Relaxed structures: Mn4Co2GaSi

Biaxial strain was applied to Mn4Co2GaSi in the (001) plane. Positive strain is tensile. The atoms and the rest of the lattice relaxed, so that the only stress is the imposed one.

Mn4Co2GaSi (P-4m2), -1.2% biaxial strain in the (001) plane, spin-polarized, relaxed in PBEsol (VASP) (doubtful):
{"group": "P-4m2", "cell": {"a": 3.903, "c": 5.713}, "sites": [["Co", "2g", 0, 0.5, 0.7581], ["Ga", "1d", 0, 0, 0.5], ["Mn", "1a", 0, 0, 0], ["Mn", "1c", 0.5, 0.5, 0.5], ["Mn", "2g", 0, 0.5, 0.2399], ["Si", "1b", 0.5, 0.5, 0]]}

Mn4Co2GaSi (P-4m2), +1.2% biaxial strain in the (001) plane, spin-polarized, relaxed in PBEsol (VASP) (doubtful):
{"group": "P-4m2", "cell": {"a": 3.998, "c": 5.557}, "sites": [["Co", "2g", 0, 0.5, 0.7568], ["Ga", "1d", 0, 0, 0.5], ["Mn", "1a", 0, 0, 0], ["Mn", "1c", 0.5, 0.5, 0.5], ["Mn", "2g", 0, 0.5, 0.2419], ["Si", "1b", 0.5, 0.5, 0]]}

Mn4Co2GaSi (P-4m2), +2.4% biaxial strain in the (001) plane, spin-polarized, relaxed in PBEsol (VASP) (doubtful):
{"group": "P-4m2", "cell": {"a": 4.045, "c": 5.49}, "sites": [["Co", "2g", 0, 0.5, 0.756], ["Ga", "1d", 0, 0, 0.5], ["Mn", "1a", 0, 0, 0], ["Mn", "1c", 0.5, 0.5, 0.5], ["Mn", "2g", 0, 0.5, 0.2429], ["Si", "1b", 0.5, 0.5, 0]]}

Mn4Co2GaSi (P-4m2), +2.4% biaxial strain in the (001) plane, other dimensions held, spin-polarized, relaxed in PBEsol (VASP) (doubtful):
{"group": "P-4m2", "cell": {"a": 4.045, "c": 5.631}, "sites": [["Co", "2g", 0, 0.5, 0.7573], ["Ga", "1d", 0, 0, 0.5], ["Mn", "1a", 0, 0, 0], ["Mn", "1c", 0.5, 0.5, 0.5], ["Mn", "2g", 0, 0.5, 0.2414], ["Si", "1b", 0.5, 0.5, 0]]}
